Relaxed structures: SrUO4

The amount of S in SrUO4 was varied, by putting it in place of one O atom (10-fold site) in cells of 72, 42 and 24 atoms. In each cell the atoms and the lattice relaxed.

SrUO4 (R-3m), relaxed in r2SCAN (our DFT code):
{"group": "R-3m", "cell": {"a": 3.921, "c": 18.553}, "sites": [["O", "6c", 0, 0, 0.1402], ["O", "6c", 0, 0, 0.3938], ["Sr", "3a", 0, 0, 0], ["U", "3b", 0, 0, 0.5]]}

SrUO4 (R-3m), relaxed in rSCAN (VASP):
{"group": "R-3m", "cell": {"a": 3.913, "c": 18.585}, "sites": [["O", "6c", 0, 0, 0.1404], ["O", "6c", 0, 0, 0.3939], ["Sr", "3a", 0, 0, 0], ["U", "3b", 0, 0, 0.5]]}

S substituting for O (10-fold site) in SrUO4 (R-3m), 2.08% S, relaxed in r2SCAN (our DFT code):
72
Lattice="-5.9654 5.7352 -6.1503 5.9654 5.7352 -6.1503 5.9654 -8.03 -6.1511" pbc="T T T"
S 5.965 3.451 -15.605
U 3.747 2.133 -15.372
O 5.965 0.948 -14.913
O 3.822 4.705 -14.912
O 1.956 -1.176 -13.419
O 5.965 -1.218 -13.399
O 9.975 -1.176 -13.419
O 3.894 2.228 -13.412
O 1.953 5.76 -13.389
Sr 3.995 4.58 -12.369
Sr 1.97 1.146 -12.267
Sr 5.965 1.12 -12.338
Sr 0 4.618 -12.292
Sr 1.995 8.013 -12.312
O 3.958 -0.011 -11.178
O 7.973 -0.011 -11.178
O 0 0.104 -11.175
O 5.965 3.402 -11.222
O 1.998 3.504 -11.199
O 4.009 6.847 -11.208
O 0 6.933 -11.181
O 4.034 -2.364 -9.712
O 7.897 -2.364 -9.712
O 5.965 1.126 -9.719
O -1.968 1.278 -9.714
O 1.968 1.278 -9.714
O 4.009 4.574 -9.742
O 0 4.677 -9.709
O -2.1 7.984 -9.713
O 2.1 7.984 -9.713
U 2.219 -3.602 -9.222
U 5.965 -3.416 -9.22
U 3.984 0.006 -9.207
U 7.947 0.006 -9.207
U 0 0.307 -9.214
U 5.965 3.394 -9.245
U -2.036 3.508 -9.237
U 2.036 3.508 -9.237
U 4.024 6.821 -9.244
U 0 6.87 -9.219
O 2.144 -1.03 -8.761
O 4.009 2.303 -8.753
O 7.922 2.303 -8.753
O 4.051 -4.628 -8.705
O 7.88 -4.628 -8.705
O 5.965 -1.147 -8.741
O 0 2.415 -8.727
O -2.043 5.711 -8.743
O 2.043 5.711 -8.743
O 2.072 -3.507 -7.262
O 5.965 -3.408 -7.255
O 0 0.133 -7.259
O 5.965 3.431 -7.271
O -2.019 3.452 -7.274
O 2.019 3.452 -7.274
O 4.013 0.025 -7.239
Sr 1.97 -1.155 -6.218
Sr 3.97 2.278 -6.161
Sr -1.995 5.739 -6.157
Sr 1.995 5.739 -6.157
Sr 5.965 5.708 -6.196
Sr 3.995 -4.589 -6.117
Sr 0 2.344 -6.124
O 1.957 1.112 -5.058
O 3.968 -2.232 -5.048
O -3.895 4.523 -5.033
O 3.895 4.523 -5.033
O 0 4.581 -5.037
O 1.957 -1.161 -3.592
O 0 2.243 -3.571
U 1.941 1.086 -3.093
O 0 -0.039 -2.597

S substituting for O (10-fold site) in SrUO4 (R-3m), 2.08% S, relaxed in PBEsol (our DFT code):
72
Lattice="-5.9117 5.6855 -6.1267 5.9117 5.6855 -6.1267 5.9117 -7.9613 -6.1281" pbc="T T T"
S 5.912 3.421 -15.594
U 3.725 2.126 -15.311
O 5.912 0.975 -14.858
O 3.812 4.639 -14.856
O 1.942 -1.167 -13.359
O 9.881 -1.167 -13.359
O 5.912 -1.193 -13.341
O 3.868 2.215 -13.347
O 1.945 5.706 -13.331
Sr 5.912 1.115 -12.288
Sr 3.957 4.54 -12.317
Sr 1.978 7.947 -12.264
Sr 1.954 1.136 -12.221
Sr 0 4.576 -12.247
O 5.912 3.379 -11.185
O 1.977 3.464 -11.165
O 3.967 6.791 -11.174
O 3.924 -0.012 -11.145
O 7.899 -0.012 -11.145
O 0 0.1 -11.144
O 0 6.87 -11.149
O 3.998 -2.334 -9.672
O 7.826 -2.334 -9.672
O 5.912 1.123 -9.683
O -1.958 1.249 -9.673
O 1.958 1.249 -9.673
O 3.964 4.537 -9.701
O 0 4.621 -9.678
O -2.065 7.914 -9.674
O 2.065 7.914 -9.674
U 2.186 -3.56 -9.184
U 5.912 -3.393 -9.186
U 3.946 0.005 -9.173
U 7.877 0.005 -9.173
U 0 0.285 -9.177
U 5.912 3.367 -9.208
U -2.009 3.474 -9.2
U 2.009 3.474 -9.2
U 0 6.818 -9.185
U 3.981 6.766 -9.208
O 4.013 -4.592 -8.672
O 7.81 -4.592 -8.672
O 5.912 -1.129 -8.703
O 2.1 -1.047 -8.729
O 3.968 2.283 -8.715
O 7.855 2.283 -8.715
O 0 2.389 -8.691
O -2.011 5.668 -8.706
O 2.011 5.668 -8.706
O 2.044 -3.471 -7.22
O 5.912 -3.38 -7.218
O 3.967 0.021 -7.204
O 0 0.116 -7.218
O -1.996 3.423 -7.234
O 1.996 3.423 -7.234
O 5.912 3.402 -7.232
Sr 1.954 -1.146 -6.191
Sr 5.912 5.66 -6.183
Sr 3.958 -4.55 -6.094
Sr 0 2.317 -6.101
Sr 3.934 2.261 -6.138
Sr -1.975 5.689 -6.132
Sr 1.975 5.689 -6.132
O 3.934 -2.222 -5.039
O 1.945 1.106 -5.047
O -3.858 4.487 -5.023
O 0 4.542 -5.028
O 3.858 4.487 -5.023
O 1.947 -1.148 -3.575
O 0 2.23 -3.56
U 1.93 1.08 -3.081
O 0 -0.038 -2.59

S substituting for O (10-fold site) in SrUO4 (R-3m), 2.08% S, relaxed in HSE06 (our DFT code):
72
Lattice="-5.9638 5.7268 -6.0936 5.9638 5.7268 -6.0936 5.9638 -8.0166 -6.0928" pbc="T T T"
S 5.964 3.446 -15.41
U 3.732 2.122 -15.234
O 5.964 0.915 -14.775
O 3.798 4.719 -14.777
O 1.948 -1.177 -13.31
O 5.964 -1.231 -13.28
O 9.979 -1.177 -13.31
O 3.88 2.216 -13.306
O 1.943 5.755 -13.271
Sr 3.996 4.574 -12.262
Sr 5.964 1.112 -12.225
Sr 0 4.619 -12.177
Sr 1.995 8 -12.199
Sr 1.968 1.147 -12.15
O 3.952 -0.01 -11.055
O 7.976 -0.01 -11.055
O 0 0.114 -11.061
O 5.964 3.392 -11.103
O 1.998 3.512 -11.08
O 4.014 6.831 -11.091
O 0 6.936 -11.063
O 4.034 -2.372 -9.621
O 7.894 -2.372 -9.621
O 5.964 1.122 -9.626
O -1.955 1.293 -9.626
O 1.955 1.293 -9.626
O 4.01 4.565 -9.649
O 0 4.692 -9.616
O -2.116 7.977 -9.623
O 2.116 7.977 -9.623
U 5.964 3.385 -9.159
U -2.039 3.51 -9.153
U 2.039 3.51 -9.153
U 4.03 6.805 -9.16
U 2.232 -3.605 -9.141
U 5.964 -3.41 -9.135
U 3.987 0.009 -9.114
U 7.941 0.009 -9.114
U 0 0.327 -9.133
U 0 6.857 -9.131
O 5.964 -1.147 -8.664
O 2.166 -1.008 -8.684
O 4.01 2.295 -8.676
O 7.918 2.295 -8.676
O 0 2.423 -8.651
O -2.052 5.701 -8.664
O 2.052 5.701 -8.664
O 4.054 -4.621 -8.627
O 7.874 -4.621 -8.627
O 2.084 -3.511 -7.212
O 5.964 -3.4 -7.203
O 4.021 0.028 -7.177
O 0 0.152 -7.21
O -2.023 3.448 -7.224
O 2.023 3.448 -7.224
O 5.964 3.423 -7.22
Sr 1.968 -1.153 -6.169
Sr 3.996 -4.58 -6.056
Sr 0 2.344 -6.064
Sr 3.969 2.273 -6.105
Sr -1.997 5.731 -6.102
Sr 1.997 5.731 -6.102
Sr 5.964 5.696 -6.13
O 3.966 -2.214 -4.986
O 1.95 1.104 -4.997
O -3.889 4.512 -4.977
O 3.889 4.512 -4.977
O 0 4.57 -4.975
O 1.954 -1.162 -3.556
O 0 2.232 -3.535
U 1.934 1.078 -3.066
O 0 -0.044 -2.574

S substituting for O (10-fold site) in SrUO4 (R-3m), 3.57% S, relaxed in r2SCAN (our DFT code):
{"group": "R3", "cell": {"a": 10.633, "c": 18.373}, "sites": [["O", "3a", 0, 0, 0.3899], ["O", "3a", 0, 0, 0.6051], ["O", "3a", 0, 0, 0.8603], ["O", "9b", 0.0336, 0.2289, 0.8069], ["O", "9b", 0.0479, 0.2498, 0.0598], ["O", "9b", 0.0526, 0.2519, 0.2721], ["O", "9b", 0.0556, 0.2368, 0.5271], ["O", "9b", 0.1287, 0.7226, 0.8584], ["O", "9b", 0.1365, 0.7091, 0.394], ["O", "9b", 0.1471, 0.7155, 0.6087], ["O", "9b", 0.1551, 0.7195, 0.1388], ["S", "3a", 0, 0, 0.1559], ["Sr", "3a", 0, 0, 0.9981], ["Sr", "9b", 0.0484, 0.2343, 0.6678], ["Sr", "9b", 0.1439, 0.7144, 0.9967], ["U", "3a", 0, 0, 0.4976], ["U", "9b", 0.0533, 0.269, 0.166], ["U", "9b", 0.1404, 0.7074, 0.5012]]}

S substituting for O (10-fold site) in SrUO4 (R-3m), 3.57% S, relaxed in PBEsol (our DFT code):
{"group": "R3", "cell": {"a": 10.529, "c": 18.311}, "sites": [["O", "3a", 0, 0, 0.1398], ["O", "3a", 0, 0, 0.394], ["O", "3a", 0, 0, 0.6101], ["O", "9b", 0.043, 0.8036, 0.2732], ["O", "9b", 0.048, 0.8125, 0.0578], ["O", "9b", 0.0514, 0.8197, 0.5275], ["O", "9b", 0.0542, 0.7981, 0.8084], ["O", "9b", 0.1321, 0.4172, 0.6074], ["O", "9b", 0.1351, 0.4164, 0.3936], ["O", "9b", 0.1392, 0.4369, 0.8597], ["O", "9b", 0.1517, 0.4297, 0.1394], ["S", "3a", 0, 0, 0.8467], ["Sr", "3a", 0, 0, 0.0026], ["Sr", "9b", 0.0478, 0.811, 0.6697], ["Sr", "9b", 0.1467, 0.4318, 0.9988], ["U", "3a", 0, 0, 0.502], ["U", "9b", 0.0407, 0.8064, 0.1657], ["U", "9b", 0.1193, 0.3995, 0.5005]]}

S substituting for O (10-fold site) in SrUO4 (R-3m), 3.57% S, relaxed in HSE06 (our DFT code):
{"group": "R3", "cell": {"a": 10.638, "c": 18.199}, "sites": [["O", "3a", 0, 0, 0.1395], ["O", "3a", 0, 0, 0.3963], ["O", "3a", 0, 0, 0.61], ["O", "9b", 0.0412, 0.8022, 0.2716], ["O", "9b", 0.0495, 0.815, 0.0579], ["O", "9b", 0.0553, 0.8245, 0.528], ["O", "9b", 0.058, 0.7931, 0.8083], ["O", "9b", 0.1293, 0.4154, 0.6062], ["O", "9b", 0.1325, 0.4123, 0.3959], ["O", "9b", 0.1372, 0.4389, 0.8596], ["O", "9b", 0.1532, 0.4295, 0.14], ["S", "3a", 0, 0, 0.8417], ["Sr", "3a", 0, 0, 0.0014], ["Sr", "9b", 0.0477, 0.8102, 0.6703], ["Sr", "9b", 0.1484, 0.4332, 0.9988], ["U", "3a", 0, 0, 0.503], ["U", "9b", 0.0406, 0.8077, 0.1649], ["U", "9b", 0.1154, 0.3956, 0.5011]]}

S substituting for O (10-fold site) in SrUO4 (R-3m), 6.25% S, relaxed in r2SCAN (our DFT code):
{"group": "R3", "cell": {"a": 8.368, "c": 17.953}, "sites": [["O", "3a", 0, 0, 0.3935], ["O", "3a", 0, 0, 0.6112], ["O", "3a", 0, 0, 0.8621], ["O", "9b", 0.0052, 0.5369, 0.3889], ["O", "9b", 0.0171, 0.5084, 0.6048], ["O", "9b", 0.1386, 0.3607, 0.469], ["O", "9b", 0.1419, 0.7631, 0.1913], ["S", "3a", 0, 0, 0.1648], ["Sr", "3a", 0, 0, 0.0024], ["Sr", "9b", 0.0063, 0.4902, 0.9942], ["U", "3a", 0, 0, 0.5028], ["U", "9b", 0.0386, 0.5534, 0.4967]]}

S substituting for O (10-fold site) in SrUO4 (R-3m), 6.25% S, relaxed in PBEsol (our DFT code):
{"group": "R3", "cell": {"a": 8.261, "c": 17.931}, "sites": [["O", "3a", 0, 0, 0.3946], ["O", "3a", 0, 0, 0.6132], ["O", "3a", 0, 0, 0.8643], ["O", "9b", 0.0052, 0.5326, 0.3908], ["O", "9b", 0.0149, 0.5076, 0.6076], ["O", "9b", 0.1424, 0.3571, 0.4716], ["O", "9b", 0.1451, 0.7714, 0.1933], ["S", "3a", 0, 0, 0.1643], ["Sr", "3a", 0, 0, 0.0039], ["Sr", "9b", 0.0049, 0.491, 0.9969], ["U", "3a", 0, 0, 0.5043], ["U", "9b", 0.0365, 0.5509, 0.4991]]}

S substituting for O (10-fold site) in SrUO4 (R-3m), 6.25% S, relaxed in rSCAN (VASP):
{"group": "R3", "cell": {"a": 8.337, "c": 17.996}, "sites": [["O", "3a", 0, 0, 0.3954], ["O", "3a", 0, 0, 0.6131], ["O", "3a", 0, 0, 0.864], ["O", "9b", 0.0053, 0.5356, 0.3911], ["O", "9b", 0.0165, 0.5083, 0.607], ["O", "9b", 0.1394, 0.3598, 0.4715], ["O", "9b", 0.1425, 0.7648, 0.1932], ["S", "3a", 0, 0, 0.1662], ["Sr", "3a", 0, 0, 0.0044], ["Sr", "9b", 0.0058, 0.4901, 0.9965], ["U", "3a", 0, 0, 0.5047], ["U", "9b", 0.038, 0.5527, 0.499]]}

S substituting for O (10-fold site) in SrUO4 (R-3m), 6.25% S, relaxed in HSE06 (our DFT code):
{"group": "R3", "cell": {"a": 8.449, "c": 17.714}, "sites": [["O", "3a", 0, 0, 0.3984], ["O", "3a", 0, 0, 0.614], ["O", "3a", 0, 0, 0.8632], ["O", "9b", 0.0057, 0.5483, 0.3915], ["O", "9b", 0.0205, 0.5068, 0.606], ["O", "9b", 0.1251, 0.3652, 0.4699], ["O", "9b", 0.1327, 0.7453, 0.1939], ["S", "3a", 0, 0, 0.1698], ["Sr", "3a", 0, 0, 0.0049], ["Sr", "9b", 0.0092, 0.4904, 0.9954], ["U", "3a", 0, 0, 0.5068], ["U", "9b", 0.0411, 0.5543, 0.4984]]}
